Relaxed structures: TaNbWCo9

One point defect at a time was put into TaNbWCo9: Ta-on-Co antisite (next to 8 Co, 2 Nb, 1 Ta and 1 W); W-on-Co antisite (next to 8 Co, 2 Nb, 1 Ta and 1 W). The perfect cell has 24 atoms. Its lattice was held, and the atoms relaxed.

TaNbWCo9 (Amm2), relaxed in r2SCAN:
{"group": "Amm2", "cell": {"a": 3.585, "b": 5.071, "c": 15.224}, "sites": [["Co", "2a", 0, 0, 0.1667], ["Co", "2a", 0, 0, 0.5021], ["Co", "2a", 0, 0, 0.8311], ["Co", "4e", 0.5, 0.2463, 0.7481], ["Co", "4e", 0.5, 0.2463, 0.5853], ["Co", "4e", 0.5, 0.2498, 0.9167], ["Nb", "2a", 0, 0, 0.9992], ["Ta", "2a", 0, 0, 0.3341], ["W", "2a", 0, 0, 0.6665]]}

TaNbWCo9 (Amm2), relaxed in PBEsol:
{"group": "Amm2", "cell": {"a": 3.573, "b": 5.055, "c": 15.177}, "sites": [["Co", "2a", 0, 0, 0.1666], ["Co", "2a", 0, 0, 0.5021], ["Co", "2a", 0, 0, 0.8312], ["Co", "4e", 0.5, 0.2464, 0.7482], ["Co", "4e", 0.5, 0.2466, 0.5851], ["Co", "4e", 0.5, 0.2496, 0.9168], ["Nb", "2a", 0, 0, 0.9992], ["Ta", "2a", 0, 0, 0.3341], ["W", "2a", 0, 0, 0.6665]]}

A neutral Ta-on-Co antisite (next to 8 Co, 2 Nb, 1 Ta and 1 W) in TaNbWCo9 (Amm2), 24-atom cell, relaxed in r2SCAN:
24
Lattice="-3.5846 -5.0713 0 3.5846 -5.0713 0 0 2.5357 7.612" pbc="T T T"
Co 0 -7.607 0.026
Nb 0 -5.228 0.007
Ta 0 -2.535 0.03
Co -1.802 -6.325 1.343
Co 1.802 -6.325 1.343
Co -1.783 -3.824 1.344
Co 1.783 -3.824 1.344
W 0 -7.609 2.53
Co 0 -0.027 2.507
Co 0 -5.048 2.555
W 0 -2.536 2.691
Co -1.764 -6.359 3.781
Co 1.764 -6.359 3.781
Co -1.792 -3.785 3.782
Co 1.792 -3.785 3.782
Ta 0 0.001 4.927
Co 0 -7.625 5.025
Ta 0 -5.07 5.095
Co 0 -2.515 5.069
Co -1.817 -3.769 6.297
Co 1.817 -3.769 6.297
Co -1.767 -1.297 6.297
Co 1.767 -1.297 6.297
Nb 0 -7.449 7.583

A neutral Ta-on-Co antisite (next to 8 Co, 2 Nb, 1 Ta and 1 W) in TaNbWCo9 (Amm2), 24-atom cell, relaxed in PBEsol:
24
Lattice="-3.5728 -5.0555 0 3.5728 -5.0555 0 0 2.5277 7.5884" pbc="T T T"
Co 0 -7.583 0.026
Nb 0 -5.211 0.009
Ta 0 -2.527 0.026
Co -1.797 -6.304 1.336
Co 1.797 -6.304 1.336
Co -1.776 -3.812 1.336
Co 1.776 -3.812 1.336
W 0 -7.585 2.522
Co 0 -5.035 2.544
Co 0 -0.024 2.499
W 0 -2.527 2.681
Co -1.758 -6.339 3.77
Co 1.758 -6.339 3.77
Co -1.786 -3.773 3.771
Co 1.786 -3.773 3.771
Ta 0 0 4.911
Co 0 -7.6 5.014
Ta 0 -5.054 5.081
Co 0 -2.508 5.054
Co -1.81 -3.757 6.28
Co 1.81 -3.757 6.28
Co -1.761 -1.293 6.28
Co 1.761 -1.293 6.28
Nb 0 -7.427 7.56

A neutral W-on-Co antisite (next to 8 Co, 2 Nb, 1 Ta and 1 W) in TaNbWCo9 (Amm2), 24-atom cell, relaxed in r2SCAN:
24
Lattice="-3.5846 -5.0713 0 3.5846 -5.0713 0 0 2.5357 7.612" pbc="T T T"
Co 0 -7.607 0.027
W 0 -2.535 0.035
Co -1.795 -6.331 1.335
Co 1.795 -6.331 1.335
Co -1.791 -3.815 1.335
Co 1.791 -3.815 1.335
W 0 -7.609 2.532
Co 0 -0.019 2.515
Co 0 -5.054 2.554
W 0 -2.536 2.634
Co -1.769 -6.358 3.781
Co 1.769 -6.358 3.781
Co -1.793 -3.785 3.781
Co 1.793 -3.785 3.781
Co 0 -7.619 5.027
Ta 0 -0.001 4.979
Ta 0 -5.069 5.093
Co 0 -2.523 5.067
Co -1.807 -3.777 6.305
Co 1.807 -3.777 6.305
Co -1.778 -1.29 6.304
Co 1.778 -1.29 6.304
Nb 0 -7.501 7.589
Nb 0 -2.64 7.61

A neutral W-on-Co antisite (next to 8 Co, 2 Nb, 1 Ta and 1 W) in TaNbWCo9 (Amm2), 24-atom cell, relaxed in PBEsol:
24
Lattice="-3.5728 -5.0555 0 3.5728 -5.0555 0 0 2.5277 7.5884" pbc="T T T"
Co 0 -7.583 0.027
W 0 -2.526 0.032
Co -1.791 -6.311 1.328
Co 1.791 -6.311 1.328
Co -1.782 -3.804 1.328
Co 1.782 -3.804 1.328
W 0 -7.585 2.524
Co 0 -5.041 2.543
Co 0 -0.016 2.505
W 0 -2.528 2.625
Co -1.764 -6.338 3.77
Co 1.764 -6.338 3.77
Co -1.786 -3.773 3.77
Co 1.786 -3.773 3.77
Co 0 -7.595 5.015
Ta 0 -0.001 4.962
Ta 0 -5.053 5.078
Co 0 -2.516 5.054
Co -1.803 -3.765 6.287
Co 1.803 -3.765 6.287
Co -1.77 -1.287 6.287
Co 1.77 -1.287 6.287
Nb 0 -7.477 7.566
Nb 0 -2.632 7.587
